Relaxed structures: TiNi2Al

Films of TiNi2Al with (110) faces were cut to different thicknesses. Each has the bulk's composition, and bare surfaces. The in-plane lattice was held at the bulk's, and all atoms relaxed.

The (110) surface of TiNi2Al (Fm-3m), 4.1 Å film, relaxed in r2SCAN (VASP):
8
Lattice="4.1346 0 0 0 5.8472 0 0 0 15.0598" pbc="T T F"
Ti 2.067 0 6.464
Al 2.067 2.924 6.487
Ni 0 1.536 6.668
Ni 0 4.311 6.668
Ni 2.067 1.387 8.392
Ni 2.067 4.46 8.392
Al 0 0 8.573
Ti 0 2.924 8.596

The (110) surface of TiNi2Al (Fm-3m), 4.1 Å film, relaxed in PBEsol (VASP):
8
Lattice="4.1197 0 0 0 5.8262 0 0 0 15.0598" pbc="T T F"
Ti 2.06 0 6.48
Al 2.06 2.913 6.472
Ni 0 1.524 6.673
Ni 0 4.302 6.673
Ni 2.06 1.389 8.387
Ni 2.06 4.437 8.387
Al 0 0 8.587
Ti 0 2.913 8.58

The (110) surface of TiNi2Al (Fm-3m), 6.2 Å film, relaxed in r2SCAN (VASP):
12
Lattice="4.1346 0 0 0 5.8472 0 0 0 17.1197" pbc="T T F"
Ti 2.067 0 6.454
Al 2.067 2.924 6.515
Ni 0 1.485 6.641
Ni 0 4.362 6.641
Al 0 0 8.56
Ni 2.067 1.356 8.56
Ti 0 2.924 8.56
Ni 2.067 4.491 8.56
Ni 0 1.485 10.479
Ni 0 4.362 10.479
Al 2.067 2.924 10.605
Ti 2.067 0 10.666

The (110) surface of TiNi2Al (Fm-3m), 6.2 Å film, relaxed in PBEsol (VASP):
12
Lattice="4.1197 0 0 0 5.8262 0 0 0 17.1197" pbc="T T F"
Ti 2.06 0 6.471
Al 2.06 2.913 6.516
Ni 0 1.481 6.646
Ni 0 4.345 6.646
Al 0 0 8.56
Ni 2.06 1.353 8.56
Ti 0 2.913 8.56
Ni 2.06 4.473 8.56
Ni 0 1.481 10.473
Ni 0 4.345 10.473
Ti 2.06 0 10.649
Al 2.06 2.913 10.603

The (110) surface of TiNi2Al (Fm-3m), 8.2 Å film, relaxed in r2SCAN (VASP):
16
Lattice="4.1346 0 0 0 5.8472 0 0 0 19.1795" pbc="T T F"
Ti 2.067 0 6.436
Al 2.067 2.924 6.478
Ni 0 1.492 6.641
Ni 0 4.355 6.641
Ni 2.067 1.391 8.51
Ni 2.067 4.456 8.51
Al 0 0 8.577
Ti 0 2.924 8.562
Ti 2.067 0 10.617
Al 2.067 2.924 10.603
Ni 0 1.532 10.67
Ni 0 4.315 10.67
Ni 2.067 1.431 12.538
Ni 2.067 4.416 12.538
Al 0 0 12.701
Ti 0 2.924 12.743

The (110) surface of TiNi2Al (Fm-3m), 8.2 Å film, relaxed in PBEsol (VASP):
16
Lattice="4.1197 0 0 0 5.8262 0 0 0 19.1795" pbc="T T F"
Ti 2.06 0 6.451
Al 2.06 2.913 6.48
Ni 0 1.481 6.653
Ni 0 4.345 6.653
Ni 2.06 1.387 8.507
Ni 2.06 4.439 8.507
Al 0 0 8.593
Ti 0 2.913 8.562
Ti 2.06 0 10.617
Al 2.06 2.913 10.586
Ni 0 1.526 10.673
Ni 0 4.3 10.673
Ni 2.06 1.432 12.526
Ni 2.06 4.395 12.526
Al 0 0 12.699
Ti 0 2.913 12.728
